GdSmB12 (P4/mmm)

The starting structure is Materials Project mp-1218985.

Method
VASP relaxed the atoms and the lattice in PBE+U, with PBE PAW potentials (B, Sm_3, Gd), a 520 eV cutoff, Gaussian smearing of 0.1 eV, U = 6 eV on Gd f and 5×5×5 k-points along the computed cell's own vectors. The spins are collinear and spin–orbit coupling is left out, so no moment has an orbital part. An atom's moment is the part within a sphere round it, so the atoms' moments needn't add up to the cell's. In a test, a search of spin orders like the one below ended with antiparallel spins for three in four known antiferromagnets, and with parallel ones for seven in eight ferromagnets.

Computing times, on virtual CPUs of a shared Intel Xeon server
Method | k-points | Work | Runs | Total CPU time
PBE+U (VASP) | 5×5×5 | 1 cell of 28 atoms, relaxed | 8 | 12 h
A total includes any relaxation, mostly from another method's geometry, and further runs for band edges, spin states, other properties or references, whose cells and meshes can differ.

The 4f electrons of Sm are frozen in the core, as in Sm³⁺, so no computed moment includes theirs. By Hund's rules the free ion has 0.71 μB, from spin and orbit together, and a crystal's field can lower that. The PBE+U formation energy is against the pure elements, each relaxed by the same method, and has no fitted corrections. In a test on known compounds, such values lay typically 0.05 eV per atom from measured enthalpies, and over 0.18 in one case of ten. It doesn't show whether the crystal is stable against other compounds.

Results
Property | Method and value
Net spin moment of the 28-atom cell, without the 4f electrons of Sm | PBE+U gives 0.00 μB
Formation energy | PBE+U gives −0.434 eV/atom
Volume | PBE+U gives 9.95 Å³ per atom

In PBE+U the state given has antiparallel spins that cancel, and no gap or one of under 0.1 eV. Its spins started with sizes of 7 μB on Gd. The cell was doubled to hold this order. The crystal was first relaxed from a start with parallel spins, and two other patterns of signs were then tried at that geometry. The lower lay 4 meV per atom of Gd below the first state, so it was relaxed in its turn and is the one given. The first had parallel spins, with a net moment of 14.31 μB for this cell. So small a difference leaves the true order open. The relaxation kept the symmetry of the atoms and their starting spins. Any distortions of under 0.02 Å were then averaged out.

Structure
The crystal is tetragonal (P4/mmm). Its 28-atom cell in fractional coordinates:
a, b, c = 7.126, 7.126, 7.126 Å; α, β, γ = 70.53°, 70.53°, 109.47°
B 0.6504 0.5 0.3496
B 0.6504 0 0.8496
B 0.3496 0.3495 0.5001
B 0.3496 0.8497 0.9999
B 0.5001 0.6505 0.3496
B 0.9999 0.1503 0.3496
B 0.1504 0.6505 0.9999
B 0.1504 0.1503 0.5001
B 0.9999 0.3495 0.1504
B 0.5001 0.8497 0.1504
B 0.3496 0.5 0.6504
B 0.3496 0 0.1504
B 0.1504 0.5 0.8496
B 0.1504 0 0.3496
B 0.8496 0.3495 0.0001
B 0.8496 0.8497 0.4999
B 0.0001 0.6505 0.8496
B 0.4999 0.1503 0.8496
B 0.6504 0.6505 0.4999
B 0.6504 0.1503 0.0001
B 0.4999 0.3495 0.6504
B 0.0001 0.8497 0.6504
B 0.8496 0.5 0.1504
B 0.8496 0 0.6504
Sm 0.5 0.5 0
Sm 0 0.5 0.5
Gd 0 0 0
Gd 0.5 0 0.5

Spin moments in μB, without the 4f electrons of Sm, in the same order of atoms:
PBE+U: 0.00 0.00 0.00 0.00 0.00 0.00 0.00 0.00 0.00 0.00 0.00 0.00 0.00 0.00 0.00 0.00 0.00 0.00 0.00 0.00 0.00 0.00 0.00 0.00 0.00 0.00 6.89 −6.89